Crystal record: YGaSe2 (Pm)

This crystal was modelled from LaGaSe2 (Pm) by replacing La by Y.

We optimised the atoms and lattice with plane-wave PBEsol in our DFT code, keeping the symmetry. We then ran the hybrid HSE06 (our DFT code) on the result. For comparison we relaxed it with the machine-learned potential MACE-MPA-0 and r2SCAN (VASP).

Computing times, on virtual CPUs of a shared AMD EPYC server
Method | k-points | One run
PBEsol (our DFT code) | 10×10×8 | 54 s on 2 CPUs
r2SCAN (VASP) | 10×10×8 | not given
mBEEF (VASP) | 10×10×8 | not given
HISS (our DFT code) | 6×5×4 | 2.3 min on 1 CPU
HSE06 (our DFT code) | 10×10×8 | 9.8 min on 8 CPUs
HSE06 (VASP) | 6×5×4 | not given
MACE-MPA-0 | n/a | under 1 s on 1 CPU
One run is the wall time to compute the 4-atom cell from scratch, at fixed geometry with those k-points, plus any analysis of its bands, orbitals and charges, which differs between methods.

The crystal is monoclinic (Pm). Its primitive cell in POSCAR format:
YGaSe2
1.0
3.9444 0 -0.0192
0 4.06 0
-1.9136 0 5.3514
Ga Se Y
1 2 1
Direct
0.2828 0.5 0.4071
0.7301 0 0.4255
0.4421 0.5 0.8644
0.0097 0 0.0065

Property | PBEsol | HSE06 | MACE-MPA-0 | r2SCAN
Band gap (eV) | 0.39 | 0.86 | n/a | 0.70
Formation energy (eV/atom) | −1.324 | n/a | −1.267 | −1.460
Volume per atom (Å³) | 21.39 | n/a | 23.01 | 22.30
Bulk modulus (GPa) | n/a | n/a | 60 | n/a
Harmonic-mean electron mass (m_e) | n/a | n/a | n/a | 0.454
Harmonic-mean hole mass (m_e) | 0.11 | 0.13 | n/a | 0.15

In PBEsol the gap is indirect; the valence edge is mainly Se p and Ga s. RPA@r2SCAN in the program VASP has no result, as it didn't converge within the allowed steps.

At 0 K, MACE-MPA-0 finds no imaginary vibration in a supercell of 32 atoms.